Relaxed structures: AuZnP3

The amount of Al in AuZnP3 was varied, by putting it in place of one Zn atom in cells of 30 and 20 atoms. In each cell the atoms and the lattice relaxed.

Al substituting for Zn in AuZnP3 (C2/m), 16.7% Al, relaxed in PBEsol (VASP):
{"group": "C2", "cell": {"a": 8.275, "b": 14.731, "c": 9.128, "beta": 105.25}, "sites": [["Al", "2b", 0, 0.4607, 0.5], ["Au", "4c", 0.0849, 0.5829, 0.165], ["Au", "4c", 0.0856, 0.0835, 0.1659], ["Au", "4c", 0.24, 0.5834, 0.5005], ["P", "4c", 0.0311, 0.4472, 0.7792], ["P", "4c", 0.0346, 0.217, 0.7735], ["P", "4c", 0.0759, 0.3308, 0.122], ["P", "4c", 0.0948, 0.8347, 0.2123], ["P", "4c", 0.1345, 0.9519, 0.559], ["P", "4c", 0.1351, 0.7219, 0.5591], ["P", "4c", 0.1985, 0.7183, 0.105], ["P", "4c", 0.201, 0.9488, 0.105], ["P", "4c", 0.2469, 0.8382, 0.4563], ["Zn", "2b", 0, 0.1927, 0.5], ["Zn", "4c", 0.1608, 0.9592, 0.8311], ["Zn", "4c", 0.1648, 0.7054, 0.8313]]}

Al substituting for Zn in AuZnP3 (C2/m), 25% Al, relaxed in PBEsol (VASP):
20
Lattice="-5.9813 0 0.5535 -2.9906 7.3726 0.2767 -2.2666 0 -7.9069" pbc="T T T"
P -4.484 1.674 -6.849
P -7.51 5.656 -6.547
Au -4.698 3.703 -5.716
Au -7.674 3.669 -5.332
P -10.328 7.322 -5.287
P -8.079 7.352 -5.224
P -4.898 5.653 -4.459
P -7.904 1.656 -4.167
Zn -4.124 2.065 -3.677
Zn -7.115 5.592 -3.4
P -3.35 5.653 -2.895
P -6.325 1.656 -2.633
Au -3.55 3.703 -1.638
P -6.15 7.352 -1.576
Au -6.555 3.669 -1.468
P -3.901 7.322 -1.513
P -3.764 1.674 -0.505
P -6.719 5.656 -0.253
Al -2.991 5.48 0.277
Zn -5.981 1.967 0.553
